Relaxed structures: MgMoF6

In MgMoF6, every F atom was replaced by H, Cl or Br. Each began in the structure of MgMoF6, and the atoms and the lattice relaxed within its symmetry.

MgMoF6 (R-3), spin-polarized, relaxed in HSE06 (our DFT code):
{"group": "R-3", "cell": {"a": 5.504, "c": 13.825}, "sites": [["F", "18f", 0.0055, 0.5241, 0.2503], ["Mg", "3a", 0, 0, 0], ["Mo", "3b", 0, 0, 0.5]]}

MgMoCl6 (R-3), spin-polarized, relaxed in r2SCAN (our DFT code):
{"group": "R-3", "cell": {"a": 6.163, "c": 16.713}, "sites": [["Cl", "18f", 0.0045, 0.3199, 0.5821], ["Mg", "3a", 0, 0, 0], ["Mo", "3b", 0, 0, 0.5]]}

MgMoCl6 (R-3), spin-polarized, relaxed in TM (VASP):
{"group": "R-3", "cell": {"a": 6.065, "c": 16.592}, "sites": [["Cl", "18f", 0.0031, 0.3245, 0.4178], ["Mg", "3a", 0, 0, 0], ["Mo", "3b", 0, 0, 0.5]]}

MgMoCl6 (R-3), spin-polarized, relaxed in HSE06 (our DFT code):
{"group": "R-3", "cell": {"a": 6.226, "c": 16.748}, "sites": [["Cl", "18f", 0.0116, 0.3183, 0.5818], ["Mg", "3a", 0, 0, 0], ["Mo", "3b", 0, 0, 0.5]]}

MgMoCl6 (R-3), spin-polarized, relaxed in optB88-vdW (SIESTA):
{"group": "R-3", "cell": {"a": 6.114, "c": 16.756}, "sites": [["Cl", "18f", 0.0061, 0.3474, 0.0851], ["Mg", "3a", 0, 0, 0], ["Mo", "3b", 0, 0, 0.5]]}

MgMoBr6 (R-3), spin-polarized, relaxed in r2SCAN (our DFT code):
{"group": "R-3", "cell": {"a": 6.549, "c": 17.685}, "sites": [["Br", "18f", 0.0015, 0.6802, 0.418], ["Mg", "3a", 0, 0, 0], ["Mo", "3b", 0, 0, 0.5]]}

MgMoBr6 (R-3), spin-polarized, relaxed in TM (VASP):
{"group": "R-3", "cell": {"a": 6.452, "c": 17.543}, "sites": [["Br", "18f", 0.005, 0.3457, 0.0846], ["Mg", "3a", 0, 0, 0], ["Mo", "3b", 0, 0, 0.5]]}

MgMoBr6 (R-3), spin-polarized, relaxed in HSE06 (our DFT code):
{"group": "R-3", "cell": {"a": 6.606, "c": 17.708}, "sites": [["Br", "18f", 0.0044, 0.3175, 0.5818], ["Mg", "3a", 0, 0, 0], ["Mo", "3b", 0, 0, 0.5]]}

MgMoBr6 (R-3), spin-polarized, relaxed in optB88-vdW (SIESTA):
{"group": "R-3", "cell": {"a": 6.524, "c": 17.75}, "sites": [["Br", "18f", 0.0025, 0.6546, 0.085], ["Mg", "3a", 0, 0, 0], ["Mo", "3b", 0, 0, 0.5]]}
